Relaxed structures: BiCuSeO

One point defect at a time was put into BiCuSeO: Cu vacancy; Se vacancy. The perfect cell has 32 atoms. Its lattice was held, and the atoms relaxed.

A neutral Cu vacancy in BiCuSeO (P4/nmm), 32-atom cell, relaxed in PBE (VASP):
{"group": "I-4m2", "cell": {"a": 7.91, "c": 18.195}, "sites": [["Bi", "8i", 0, 0.2431, 0.4279], ["Bi", "8i", 0, 0.2551, 0.9322], ["Cu", "2c", 0, 0.5, 0.25], ["Cu", "4e", 0, 0, 0.2501], ["Cu", "8h", 0.247, 0.253, 0.75], ["O", "2a", 0, 0, 0], ["O", "2b", 0, 0, 0.5], ["O", "4f", 0, 0.5, 0.0017], ["O", "8g", 0.2487, 0.2487, 0.5], ["Se", "8i", 0, 0.2497, 0.1658], ["Se", "8i", 0, 0.25, 0.6644]]}

A neutral Se vacancy in BiCuSeO (P4/nmm), 32-atom cell, relaxed in PBE (VASP):
{"group": "I4mm", "cell": {"a": 7.91, "c": 18.195}, "sites": [["Bi", "2a", 0, 0, 0.0689], ["Bi", "2a", 0, 0, 0.5684], ["Bi", "4b", 0, 0.5, 0.0696], ["Bi", "8c", 0.2494, 0.2494, 0.9279], ["Cu", "8d", 0, 0.2237, 0.2612], ["Cu", "8d", 0, 0.2473, 0.7477], ["O", "8d", 0, 0.2479, 0.4973], ["O", "8d", 0, 0.2504, 0.9978], ["Se", "2a", 0, 0, 0.8365], ["Se", "4b", 0, 0.5, 0.3318], ["Se", "8c", 0.2458, 0.2458, 0.1649]]}
